Relaxed structures: Ga7AlP2As6

Biaxial strain was applied to Ga7AlP2As6 in the (0001) plane. Positive strain is tensile. The atoms and the rest of the lattice relaxed, so that the only stress is the imposed one.

Ga7AlP2As6 (R3), relaxed in r2SCAN+D3(BJ) (VASP):
{"group": "R3", "cell": {"a": 9.687, "c": 11.873}, "sites": [["Al", "3a", 0, 0, 0.3407], ["As", "9b", 0.0242, 0.2646, 0.6207], ["As", "9b", 0.093, 0.6901, 0.0461], ["Ga", "3a", 0, 0, 0.6585], ["Ga", "9b", 0.0415, 0.2634, 0.1175], ["Ga", "9b", 0.111, 0.7075, 0.5495], ["P", "3a", 0, 0, 0.1452], ["P", "3a", 0, 0, 0.8542]]}

Ga7AlP2As6 (R3), -1.2% biaxial strain in the (0001) plane, relaxed in PBEsol (VASP):
{"group": "R3", "cell": {"a": 9.584, "c": 11.977}, "sites": [["Al", "3a", 0, 0, 0.3395], ["As", "9b", 0.0196, 0.2632, 0.6207], ["As", "9b", 0.0893, 0.6853, 0.0462], ["Ga", "3a", 0, 0, 0.6596], ["Ga", "9b", 0.0416, 0.2637, 0.1162], ["Ga", "9b", 0.1111, 0.7075, 0.5509], ["P", "3a", 0, 0, 0.144], ["P", "3a", 0, 0, 0.8548]]}

Ga7AlP2As6 (R3), +1.2% biaxial strain in the (0001) plane, relaxed in PBEsol (VASP):
{"group": "R3", "cell": {"a": 9.817, "c": 11.811}, "sites": [["Al", "3a", 0, 0, 0.6595], ["As", "9b", 0.021, 0.7581, 0.6218], ["As", "9b", 0.0917, 0.4034, 0.0449], ["Ga", "3a", 0, 0, 0.3406], ["Ga", "9b", 0.0441, 0.7808, 0.1168], ["Ga", "9b", 0.1144, 0.4032, 0.5495], ["P", "3a", 0, 0, 0.1429], ["P", "3a", 0, 0, 0.8576]]}

Ga7AlP2As6 (R3), +2.4% biaxial strain in the (0001) plane, relaxed in PBEsol (VASP):
{"group": "R3", "cell": {"a": 9.933, "c": 11.732}, "sites": [["Al", "3a", 0, 0, 0.6592], ["As", "9b", 0.022, 0.759, 0.6224], ["As", "9b", 0.0925, 0.4031, 0.0444], ["Ga", "3a", 0, 0, 0.341], ["Ga", "9b", 0.0454, 0.7821, 0.1172], ["Ga", "9b", 0.1158, 0.4031, 0.5491], ["P", "3a", 0, 0, 0.1421], ["P", "3a", 0, 0, 0.8586]]}

Ga7AlP2As6 (R3), +2.4% biaxial strain in the (0001) plane, relaxed in r2SCAN+D3(BJ) (VASP):
{"group": "R3", "cell": {"a": 9.916, "c": 11.733}, "sites": [["Al", "3a", 0, 0, 0.6588], ["As", "9b", 0.0253, 0.7614, 0.6212], ["As", "9b", 0.0944, 0.4018, 0.0456], ["Ga", "3a", 0, 0, 0.3415], ["Ga", "9b", 0.0431, 0.7799, 0.1172], ["Ga", "9b", 0.1138, 0.4034, 0.5492], ["P", "3a", 0, 0, 0.1437], ["P", "3a", 0, 0, 0.8564]]}

Ga7AlP2As6 (R3), +2.4% biaxial strain in the (0001) plane, other dimensions held, relaxed in PBEsol (VASP):
{"group": "R3", "cell": {"a": 9.933, "c": 11.887}, "sites": [["Al", "3a", 0, 0, 0.6603], ["As", "9b", 0.0216, 0.7585, 0.6219], ["As", "9b", 0.0919, 0.4031, 0.0448], ["Ga", "3a", 0, 0, 0.34], ["Ga", "9b", 0.0455, 0.7817, 0.1166], ["Ga", "9b", 0.1154, 0.4027, 0.5497], ["P", "3a", 0, 0, 0.143], ["P", "3a", 0, 0, 0.8576]]}
